Tetragonal AuGaSnSe4 from first principles

This crystal was derived from CuGaSnSe4 (I-4) by replacing Cu by Au.

We optimised the atoms and lattice with plane-wave HSE06 in VASP, keeping the symmetry. We then ran G0W0@HSE06 (VASP) on the result. For comparison we relaxed it with r2SCAN (VASP) and the machine-learned potential MACE-MPA-0.

Computing times, on virtual CPUs of a shared AMD EPYC server
Method | k-points | One run
HSE06 (VASP) | 3×3×3 | 7.2 min on 8 CPUs
r2SCAN (VASP) | 6×6×6 | 3.5 min on 8 CPUs
LAK (VASP) | 6×6×6 | 8.9 min on 4 CPUs
MGGAC (VASP) | 6×6×6 | 9.2 min on 2 CPUs
HSE03 (VASP) | 3×3×3 | 3.5 min on 12 CPUs
G0W0@HSE06 (VASP) | 3×3×3 | 66 min on 16 CPUs
evGW0@PBEsol (VASP) | 3×3×3 | 28 min on 16 CPUs
MACE-MPA-0 | n/a | under 1 s on 1 CPU
One run is the wall time to compute the 7-atom cell from scratch, at fixed geometry with those k-points, plus any analysis of its bands, orbitals and charges, which differs between methods. Semilocal runs correct the energies, forces and stresses of HSE06 (VASP) and HSE03 (VASP) for a coarse k-mesh, and a single run's time leaves them out.

The G0W0@HSE06 gap is rough, as its basis and k-mesh aren't fully converged. The HSE06 k-mesh is coarse, which can put its gap about 0.05 eV off.

The crystal is tetragonal (I-4). Its primitive cell in POSCAR format:
AuGaSnSe4
1.0
2.9152 -2.9152 5.5444
-2.9152 2.9152 5.5444
-2.9152 -2.9152 -5.5444
Au Ga Se Sn
1 1 4 1
Direct
0 0 0
0.5 0.5 0
0.6203 0.1485 0.0299
0.8515 0.8814 0.4717
0.1186 0.5903 0.9701
0.4097 0.3797 0.5283
0.25 0.75 0.5

Ga has 4 Se at 2.43 Å; Sn has 4 Se at 2.56 Å; Au has 4 Se at 2.62 Å.

Property | HSE06 | G0W0@HSE06 | r2SCAN | MACE-MPA-0
Band gap (eV) | 1.36 | 1.58 | 0.74 | n/a
Formation energy (eV/atom) | −0.424 | n/a | −0.409 | −0.360
Volume per atom (Å³) | 26.93 | n/a | 26.69 | 27.58
Bulk modulus (GPa) | n/a | n/a | n/a | 29
Harmonic-mean electron mass (m_e) | 0.146 | n/a | 0.116 | n/a
Harmonic-mean hole mass (m_e) | 0.33 | n/a | 0.26 | n/a

In HSE06 the gap is direct; the valence edge is mainly Se p and Au d; the conduction edge is mainly Se p, Se s and Sn s. The self-consistent evGW0@PBEsol in the program VASP gives a band gap of 1.21 eV. PBEsol in the program VASP disagrees on the band gap, giving 0.15 eV.

At 0 K, MACE-MPA-0 finds no imaginary vibration in a supercell of 56 atoms.